InGaAsCl (P3m1)

This crystal was modelled from InGaSbBr (P3m1; itself made from GaSe by substitution) by replacing Br by Cl, then replacing Sb by As.

How was it computed?
VASP relaxed the cell in rev-vdW-DF2, with PBE PAW potentials (Cl, Ga_d, As, In_d), a 450 eV cutoff, Gaussian smearing of 0.1 eV.

Computing times, on virtual CPUs of a shared server
Method | k-points | One run
rev-vdW-DF2 (VASP) | 13×13×2 | 3.6 min on 12 CPUs
r2SCAN (VASP) | 13×13×2 | 56 min on 2 CPUs
One run is the wall time to compute the 8-atom cell from scratch, at fixed geometry with those k-points, plus any analysis of its bands, orbitals and charges, which differs between methods.

A machine-learned potential finds that this structure, once disturbed, distorts and gains at least 96 meV per atom. The density of states is a broadened average over interpolated bands, and can be 20% or more from the value at the Fermi level itself.

Where are the atoms?
The crystal is trigonal (P3m1). Its primitive cell in fractional coordinates:
a, b, c = 3.576, 3.576, 19.799 Å; α, β, γ = 90°, 90°, 120°
Ga 0 0 0.8912
Ga 0.6667 0.3333 0.5757
Cl 0.6667 0.3333 0.81
Cl 0.6667 0.3333 0.1883
In 0 0 0.0959
In 0.6667 0.3333 0.4425
As 0.3333 0.6667 0.6484
As 0.3333 0.6667 0.3479

What does the calculation predict?
Method | Formation energy (eV/atom) | Volume per atom (Å³) | Density of states at E_F (states/eV per atom)
rev-vdW-DF2 | −0.247 | 27.41 | 0.26

It has no band gap in rev-vdW-DF2, and the states at the Fermi level are mainly As p.